DyH3 (P63/mmc)

This crystal was built from GdH3 (P63/mmc) by replacing Gd by Dy.

How was it computed?
Structure relaxed by PBEsol in the program VASP. Also run on that structure: LDA+U+SOC (VASP; U = 6 eV on Gd f, U = 6 eV on Dy f). Relaxed separately: the machine-learned potential MACE-MPA-0.

Computing times, on virtual CPUs of a shared Intel Xeon server
Method | k-points | One run
PBEsol (VASP) | 12×12×6 | 2 min on 16 CPUs
LDA+U+SOC (VASP) | 12×12×6 | 23 min on 8 CPUs
r2SCAN (VASP) | 12×12×6 | 4.5 min on 16 CPUs
MACE-MPA-0 | n/a | under 1 s on 1 CPU
One run is the wall time to compute the 8-atom cell from scratch, at fixed geometry with those k-points, plus any analysis of its bands, orbitals and charges, which differs between methods.

PBEsol: Without U the 4f levels lie too near the Fermi level. LDA+U+SOC: An open 4f shell can settle in one of several states; the spins' axis needn't be the easy one; the orbital moments and any gap depend on which of an open shell's states the run finds, which needn't be the lowest. The spins were started parallel, and another order may lie lower.

Where are the atoms?
data_DyH3
_symmetry_space_group_name_H-M 'P63/mmc'
_symmetry_Int_Tables_number 194
_cell_length_a 3.614
_cell_length_b 3.614
_cell_length_c 6.482
_cell_angle_alpha 90
_cell_angle_beta 90
_cell_angle_gamma 120
loop_
_atom_site_label
_atom_site_fract_x
_atom_site_fract_y
_atom_site_fract_z
H1 0 0 0.25
H2 0.6667 0.3333 0.0951
Dy1 0.3333 0.6667 0.25

What does the calculation predict?
Formation energy (eV/atom): PBEsol gives −0.617, MACE-MPA-0 gives −0.685
Spin moment per atom (μB): PBEsol gives 1.22, LDA+U+SOC gives 1.22
Volume per atom (Å³): PBEsol gives 9.16, MACE-MPA-0 gives 9.49
Bulk modulus (GPa): MACE-MPA-0 gives 96

It has no band gap in PBEsol, and the states at the Fermi level are mainly Dy f. OFR2 in the program VASP has no result, as it failed a test of convergence. The hybrid HSE06 in the program VASP has no result, as it failed a test of convergence.

What is known of its stability?
At 0 K, MACE-MPA-0 finds no imaginary vibration in a supercell of 64 atoms.